Crystal record: Sn2ZrSiO6 (Amm2)

This crystal was derived from Ge2ZrTiO6 (Amm2; itself made from PbZrO3 by substitution) by replacing Ti by Nb, then replacing Nb by Si, then replacing Ge by Sn.

The geometry is from r2SCAN (VASP, 520 eV cutoff) under symmetry constraints. Values from PBE (VASP) and the machine-learned potential MACE-MPA-0 follow a separate relaxation.

Computing times, on virtual CPUs of a shared server
Method | k-points | One run
r2SCAN (VASP) | 4×7×7 | 4.4 min on 1 CPU
PBE (VASP) | 4×7×7 | 3.4 min on 1 CPU
r2SCAN+rVV10 (VASP) | 4×7×7 | 5.9 min on 1 CPU
MACE-MPA-0 | n/a | under 1 s on 1 CPU
One run is the wall time to compute the 10-atom cell from scratch, at fixed geometry with those k-points, plus any analysis of its bands, orbitals and charges, which differs between methods.

The crystal is orthorhombic (Amm2). Its primitive cell in POSCAR format:
Sn2ZrSiO6
1.0
7.1086 0 0
0 2.9533 3.1816
0 -2.9533 3.1816
O Si Sn Zr
6 1 2 1
Direct
0 0.0938 0.5716
0 0.5716 0.0938
0.7887 0.5775 0.5775
0.5 0.0313 0.5553
0.5 0.5553 0.0313
0.2113 0.5775 0.5775
0 0.4592 0.4592
0.7676 0.9276 0.9276
0.2324 0.9276 0.9276
0.5 0.4925 0.4925

Zr has 6 O at 2.00 to 2.37 Å; Si has 4 O at 1.62 to 1.68 Å; Sn has 5 O at 2.23 to 2.51 Å.

At 0 K, MACE-MPA-0 finds it unstable, with imaginary vibration at the zone centre (down to 50i cm⁻¹).

Band gap (eV): r2SCAN gives 2.39, PBE gives 2.04
Formation energy (eV/atom): r2SCAN gives −2.425, PBE gives −2.228, MACE-MPA-0 gives −2.352
Volume per atom (Å³): r2SCAN gives 13.36, PBE gives 13.81, MACE-MPA-0 gives 14.28
Harmonic-mean electron mass (m_e): r2SCAN gives 0.344, PBE gives 0.354
Harmonic-mean hole mass (m_e): r2SCAN gives 0.48, PBE gives 0.49

In r2SCAN the gap is direct; the valence edge is mainly O p and Sn s; the conduction edge is mainly Sn p.